Relaxed structures: Ag2MgSiO4

Hydrostatic pressure was applied to Ag2MgSiO4. The atoms and the lattice relaxed at each pressure.

Ag2MgSiO4 (I-4), relaxed in HSE06 (VASP):
{"group": "I-4", "cell": {"a": 4.971, "c": 8.463}, "sites": [["Ag", "2a", 0, 0, 0], ["Ag", "2d", 0, 0.5, 0.75], ["Mg", "2b", 0, 0, 0.5], ["O", "8g", 0.1483, 0.2763, 0.3621], ["Si", "2c", 0, 0.5, 0.25]]}

Ag2MgSiO4 (I-4), relaxed in SCAN (VASP):
{"group": "I-4", "cell": {"a": 4.941, "c": 8.423}, "sites": [["Ag", "2a", 0, 0, 0], ["Ag", "2d", 0, 0.5, 0.75], ["Mg", "2b", 0, 0, 0.5], ["O", "8g", 0.1498, 0.2755, 0.3623], ["Si", "2c", 0, 0.5, 0.25]]}

Ag2MgSiO4 (I-4), relaxed in WC (SIESTA):
{"group": "I-4", "cell": {"a": 4.952, "c": 8.436}, "sites": [["Ag", "2a", 0, 0, 0], ["Ag", "2d", 0, 0.5, 0.75], ["Mg", "2b", 0, 0, 0.5], ["O", "8g", 0.1566, 0.2759, 0.3626], ["Si", "2c", 0, 0.5, 0.25]]}

Ag2MgSiO4 (I-4), at 2 GPa, relaxed in HSE06 (VASP):
{"group": "I-4", "cell": {"a": 4.947, "c": 8.394}, "sites": [["Ag", "2a", 0, 0, 0], ["Ag", "2d", 0, 0.5, 0.75], ["Mg", "2b", 0, 0, 0.5], ["O", "8g", 0.1497, 0.276, 0.3624], ["Si", "2c", 0, 0.5, 0.25]]}

Ag2MgSiO4 (I-4), at 2 GPa, relaxed in PBEsol (Quantum ESPRESSO):
{"group": "I-4", "cell": {"a": 4.886, "c": 8.457}, "sites": [["Ag", "2a", 0, 0, 0], ["Ag", "2d", 0, 0.5, 0.75], ["Mg", "2b", 0, 0, 0.5], ["O", "8g", 0.1561, 0.2751, 0.3623], ["Si", "2c", 0, 0.5, 0.25]]}

Ag2MgSiO4 (I-4), at 2 GPa, relaxed in r2SCAN (VASP):
{"group": "I-4", "cell": {"a": 4.94, "c": 8.347}, "sites": [["Ag", "2a", 0, 0, 0], ["Ag", "2d", 0, 0.5, 0.75], ["Mg", "2b", 0, 0, 0.5], ["O", "8g", 0.1503, 0.2753, 0.3627], ["Si", "2c", 0, 0.5, 0.25]]}

Ag2MgSiO4 (I-4), at 2 GPa, relaxed in SCAN (VASP):
{"group": "I-4", "cell": {"a": 4.923, "c": 8.349}, "sites": [["Ag", "2a", 0, 0, 0], ["Ag", "2d", 0, 0.5, 0.75], ["Mg", "2b", 0, 0, 0.5], ["O", "8g", 0.151, 0.2752, 0.3627], ["Si", "2c", 0, 0.5, 0.25]]}

Ag2MgSiO4 (I-4), at 2 GPa, relaxed in WC (SIESTA):
{"group": "I-4", "cell": {"a": 4.936, "c": 8.346}, "sites": [["Ag", "2a", 0, 0, 0], ["Ag", "2d", 0, 0.5, 0.75], ["Mg", "2b", 0, 0, 0.5], ["O", "8g", 0.1576, 0.2757, 0.363], ["Si", "2c", 0, 0.5, 0.25]]}

Ag2MgSiO4 (I-4), at 4 GPa, relaxed in HSE06 (VASP):
{"group": "I-4", "cell": {"a": 4.926, "c": 8.323}, "sites": [["Ag", "2a", 0, 0, 0], ["Ag", "2d", 0, 0.5, 0.75], ["Mg", "2b", 0, 0, 0.5], ["O", "8g", 0.151, 0.2757, 0.3627], ["Si", "2c", 0, 0.5, 0.25]]}

Ag2MgSiO4 (I-4), at 4 GPa, relaxed in PBEsol (Quantum ESPRESSO):
{"group": "I-4", "cell": {"a": 4.867, "c": 8.387}, "sites": [["Ag", "2a", 0, 0, 0], ["Ag", "2d", 0, 0.5, 0.75], ["Mg", "2b", 0, 0, 0.5], ["O", "8g", 0.1571, 0.2748, 0.3626], ["Si", "2c", 0, 0.5, 0.25]]}

Ag2MgSiO4 (I-4), at 4 GPa, relaxed in r2SCAN (VASP):
{"group": "I-4", "cell": {"a": 4.923, "c": 8.274}, "sites": [["Ag", "2a", 0, 0, 0], ["Ag", "2d", 0, 0.5, 0.75], ["Mg", "2b", 0, 0, 0.5], ["O", "8g", 0.1515, 0.2751, 0.3631], ["Si", "2c", 0, 0.5, 0.25]]}

Ag2MgSiO4 (I-4), at 4 GPa, relaxed in SCAN (VASP):
{"group": "I-4", "cell": {"a": 4.904, "c": 8.284}, "sites": [["Ag", "2a", 0, 0, 0], ["Ag", "2d", 0, 0.5, 0.75], ["Mg", "2b", 0, 0, 0.5], ["O", "8g", 0.152, 0.275, 0.3629], ["Si", "2c", 0, 0.5, 0.25]]}

Ag2MgSiO4 (I-4), at 4 GPa, relaxed in WC (SIESTA):
{"group": "I-4", "cell": {"a": 4.926, "c": 8.242}, "sites": [["Ag", "2a", 0, 0, 0], ["Ag", "2d", 0, 0.5, 0.75], ["Mg", "2b", 0, 0, 0.5], ["O", "8g", 0.1586, 0.2756, 0.3634], ["Si", "2c", 0, 0.5, 0.25]]}

Ag2MgSiO4 (I-4), at 6 GPa, relaxed in HSE06 (VASP):
{"group": "I-4", "cell": {"a": 4.909, "c": 8.252}, "sites": [["Ag", "2a", 0, 0, 0], ["Ag", "2d", 0, 0.5, 0.75], ["Mg", "2b", 0, 0, 0.5], ["O", "8g", 0.1521, 0.2755, 0.363], ["Si", "2c", 0, 0.5, 0.25]]}

Ag2MgSiO4 (I-4), at 6 GPa, relaxed in PBEsol (Quantum ESPRESSO):
{"group": "I-4", "cell": {"a": 4.852, "c": 8.317}, "sites": [["Ag", "2a", 0, 0, 0], ["Ag", "2d", 0, 0.5, 0.75], ["Mg", "2b", 0, 0, 0.5], ["O", "8g", 0.158, 0.2746, 0.3628], ["Si", "2c", 0, 0.5, 0.25]]}

Ag2MgSiO4 (I-4), at 6 GPa, relaxed in r2SCAN (VASP):
{"group": "I-4", "cell": {"a": 4.908, "c": 8.198}, "sites": [["Ag", "2a", 0, 0, 0], ["Ag", "2d", 0, 0.5, 0.75], ["Mg", "2b", 0, 0, 0.5], ["O", "8g", 0.1525, 0.275, 0.3634], ["Si", "2c", 0, 0.5, 0.25]]}

Ag2MgSiO4 (I-4), at 6 GPa, relaxed in SCAN (VASP):
{"group": "I-4", "cell": {"a": 4.888, "c": 8.221}, "sites": [["Ag", "2a", 0, 0, 0], ["Ag", "2d", 0, 0.5, 0.75], ["Mg", "2b", 0, 0, 0.5], ["O", "8g", 0.153, 0.2748, 0.3632], ["Si", "2c", 0, 0.5, 0.25]]}

Ag2MgSiO4 (I-4), at 6 GPa, relaxed in WC (SIESTA):
{"group": "I-4", "cell": {"a": 4.921, "c": 8.131}, "sites": [["Ag", "2a", 0, 0, 0], ["Ag", "2d", 0, 0.5, 0.75], ["Mg", "2b", 0, 0, 0.5], ["O", "8g", 0.1595, 0.2755, 0.3638], ["Si", "2c", 0, 0.5, 0.25]]}

Ag2MgSiO4 (I-4), at 8 GPa, relaxed in HSE06 (VASP):
{"group": "I-4", "cell": {"a": 4.895, "c": 8.179}, "sites": [["Ag", "2a", 0, 0, 0], ["Ag", "2d", 0, 0.5, 0.75], ["Mg", "2b", 0, 0, 0.5], ["O", "8g", 0.1532, 0.2754, 0.3633], ["Si", "2c", 0, 0.5, 0.25]]}

Ag2MgSiO4 (I-4), at 8 GPa, relaxed in PBEsol (Quantum ESPRESSO):
{"group": "I-4", "cell": {"a": 4.839, "c": 8.244}, "sites": [["Ag", "2a", 0, 0, 0], ["Ag", "2d", 0, 0.5, 0.75], ["Mg", "2b", 0, 0, 0.5], ["O", "8g", 0.1589, 0.2744, 0.3631], ["Si", "2c", 0, 0.5, 0.25]]}

Ag2MgSiO4 (I-4), at 8 GPa, relaxed in r2SCAN (VASP):
{"group": "I-4", "cell": {"a": 4.898, "c": 8.12}, "sites": [["Ag", "2a", 0, 0, 0], ["Ag", "2d", 0, 0.5, 0.75], ["Mg", "2b", 0, 0, 0.5], ["O", "8g", 0.1535, 0.2749, 0.3637], ["Si", "2c", 0, 0.5, 0.25]]}

Ag2MgSiO4 (I-4), at 8 GPa, relaxed in SCAN (VASP):
{"group": "I-4", "cell": {"a": 4.873, "c": 8.156}, "sites": [["Ag", "2a", 0, 0, 0], ["Ag", "2d", 0, 0.5, 0.75], ["Mg", "2b", 0, 0, 0.5], ["O", "8g", 0.1539, 0.2746, 0.3634], ["Si", "2c", 0, 0.5, 0.25]]}

Ag2MgSiO4 (I-4), at 8 GPa, relaxed in WC (SIESTA):
{"group": "I-4", "cell": {"a": 4.926, "c": 7.993}, "sites": [["Ag", "2a", 0, 0, 0], ["Ag", "2d", 0, 0.5, 0.75], ["Mg", "2b", 0, 0, 0.5], ["O", "8g", 0.1605, 0.2757, 0.3643], ["Si", "2c", 0, 0.5, 0.25]]}
